Relaxed structures: Al2NP

One point defect at a time was put into Al2NP: N vacancy; P-on-Al antisite (4-fold site); Al interstitial. The perfect cell has 28 atoms. Its lattice was held, and the atoms relaxed.

A neutral N vacancy in Al2NP (R3m), 28-atom cell, spin-polarized, relaxed in r2SCAN (VASP):
{"group": "R3", "cell": {"a": 9.149, "c": 17.354}, "sites": [["Al", "3a", 0, 0, 0.3286], ["Al", "3a", 0, 0, 0.7722], ["Al", "9b", 0.0468, 0.2387, 0.9665], ["Al", "9b", 0.0565, 0.2742, 0.436], ["Al", "9b", 0.1402, 0.7135, 0.299], ["Al", "9b", 0.143, 0.7079, 0.7754], ["N", "9b", 0.0354, 0.2251, 0.0759], ["N", "9b", 0.145, 0.7038, 0.4087], ["P", "3a", 0, 0, 0.9066], ["P", "9b", 0.0473, 0.2367, 0.5704], ["P", "9b", 0.1539, 0.7127, 0.9122]]}

A neutral P-on-Al antisite (4-fold site) in Al2NP (R3m), 28-atom cell, spin-polarized, relaxed in r2SCAN (VASP):
{"group": "R3", "cell": {"a": 9.149, "c": 17.354}, "sites": [["Al", "3a", 0, 0, 0.7733], ["Al", "9b", 0.0451, 0.2363, 0.9694], ["Al", "9b", 0.0501, 0.2475, 0.438], ["Al", "9b", 0.1429, 0.7124, 0.7732], ["Al", "9b", 0.15, 0.7172, 0.3026], ["N", "3a", 0, 0, 0.3984], ["N", "9b", 0.0442, 0.2353, 0.0782], ["N", "9b", 0.1431, 0.7131, 0.4114], ["P", "3a", 0, 0, 0.2973], ["P", "3a", 0, 0, 0.9076], ["P", "9b", 0.0529, 0.2409, 0.5727], ["P", "9b", 0.1484, 0.7106, 0.9123]]}

A neutral Al interstitial in Al2NP (R3m), 28-atom cell, relaxed in r2SCAN (VASP):
29
Lattice="-3.9929 -5.7848 3.4579 -4.9911 5.7848 -1.729 -0.9982 -5.7848 -5.1869" pbc="T T T"
Al -5.033 -3.092 -5.095
P -5.093 -0.727 -4.952
N -6.966 -3.665 -4.91
N -5.663 2.249 -4.006
Al -2.002 -3.238 -3.725
N -3.948 -3.697 -3.46
P -6.025 -6.664 -3.442
Al -4.06 -5.567 -3.372
Al -7.944 -3.16 -3.339
Al -6.157 0.596 -3.164
N -5.036 -9.552 -1.847
Al -7.054 -5.592 -1.783
P -2.972 -6.609 -1.712
N -6.864 -3.718 -1.73
Al -4.957 -3.176 -1.689
Al -1.01 -1.819 -1.688
P -5.05 -0.842 -1.747
N -3.042 2.063 -1.691
Al -4.965 -11.432 -1.637
Al -3.076 0.174 -1.627
Al -7.748 -3.262 -0.087
P -6.044 -6.628 -0.004
Al -3.959 -5.566 -0.008
P -7.906 -0.878 0.04
Al -5.904 0.269 0.003
N -4.222 -3.707 0.109
P -2.047 -0.995 0.126
Al -2.235 -3.437 0.446
Al -5.103 -3.219 1.749

A neutral Al interstitial in Al2NP (R3m), 28-atom cell, relaxed in PBEsol (VASP):
29
Lattice="-3.9783 -5.8138 3.4453 -4.9729 5.8138 -1.7226 -0.9946 -5.8138 -5.1679" pbc="T T T"
Al -5.014 -3.105 -5.087
N -6.939 -3.681 -4.895
P -5.087 -0.725 -4.911
N -5.634 2.277 -3.997
Al -1.995 -3.257 -3.715
P -5.99 -6.73 -3.415
Al -4.049 -5.576 -3.351
N -3.933 -3.701 -3.447
Al -7.94 -3.182 -3.323
Al -6.132 0.623 -3.158
N -5.003 -9.6 -1.848
Al -7.039 -5.602 -1.797
P -5.051 -0.852 -1.752
P -2.943 -6.648 -1.71
N -6.832 -3.727 -1.733
Al -4.927 -3.194 -1.693
Al -1.002 -1.809 -1.683
N -3.038 2.079 -1.671
Al -4.943 -11.494 -1.638
Al -3.073 0.176 -1.595
Al -7.705 -3.276 -0.081
P -6.061 -6.671 -0.011
Al -3.981 -5.61 -0.02
P -7.849 -0.879 0.022
Al -5.842 0.274 0.027
N -4.203 -3.735 0.099
P -2.047 -1.024 0.151
Al -2.228 -3.46 0.444
Al -5.084 -3.257 1.742
